Computed properties of H4MnP3NS6 (R3)

H4MnP3NS6 was built from H4MnAs3NS6 (R3) by replacing As by P.

The DFT code relaxed the cell in HSE06, with the DFT code's soft PAW datasets, plane waves to 420 eV, Gaussian smearing of 0.02 eV. A copy was also relaxed with r2SCAN and the machine-learned potential PET-OMat-S.

Computing times, on virtual CPUs of a shared Intel Xeon server
Method | k-points | One run
HSE06 | 4×4×4 | 2.9 min on 4 CPUs
r2SCAN | 4×4×4 | 3.5 min on 1 CPU
r2SCAN (second run) | 4×4×4 | 2.2 min on 1 CPU
HISS | 2×2×2 | 2.6 min on 1 CPU
PET-OMat-S | n/a | under 1 s on 1 CPU
PBEsol+DMFT (w2dynamics) | 6×6×6 | not given
One run is the wall time to compute the 15-atom cell from scratch, at fixed geometry with those k-points, plus any analysis of its bands, orbitals and charges, which differs between methods. DMFT's k-points and times are for primitive cells, which can have fewer atoms, and one run covers its bands and all the iterations of its loop.

The formation energy's elemental references include antiferromagnetic fcc Mn, orthorhombic P and the S8 molecule. The spins were started parallel, and another order may lie lower.

The crystal is trigonal (R3). Its primitive cell in POSCAR format:
H4MnP3NS6
1.0
0 -5.2382 3.8131
4.5365 2.6191 3.8131
-4.5365 2.6191 3.8131
H N S Mn P
4 1 6 1 3
Direct
0.0877 0.0877 0.0877
0.0117 0.0496 0.8471
0.8471 0.0117 0.0496
0.0496 0.8471 0.0117
0.9982 0.9982 0.9982
0.6075 0.3306 0.7407
0.7407 0.6075 0.3306
0.3306 0.7407 0.6075
0.0479 0.234 0.5118
0.5118 0.0479 0.234
0.234 0.5118 0.0479
0.3837 0.3837 0.3837
0.4843 0.6129 0.8769
0.8769 0.4843 0.6129
0.6129 0.8769 0.4843

Property | HSE06 | r2SCAN | PET-OMat-S
Band gap (eV) | 3.12 | 2.10 | n/a
Formation energy (eV/atom) | −0.411 | −0.416 | −0.327
Spin moment per atom (μB) | 0.33 | 0.33 | n/a
Volume per atom (Å³) | 18.12 | 17.59 | 17.99
Bulk modulus (GPa) | n/a | n/a | 19

PBEsol in a DFT program disagrees on the band gap, giving 1.03 eV. Dynamical mean-field theory (PBEsol+DMFT in w2dynamics; U = 6.8 eV and J = 0.76 eV on Mn d; a static U of 6 eV on N p and 2 eV on P p and 3 eV on S p) describes the paramagnet at 600 K. Such results depend on U and J, and a gap is typically 0.6 eV off. The paramagnet is an insulator, whose states are 8% Mn d just below the gap and 1% just above. It has a gap of about 2.8 eV and unscreened d moments of up to 4.8 μB.

At 0 K, PBEsol in a DFT program finds no imaginary vibration at the zone centre.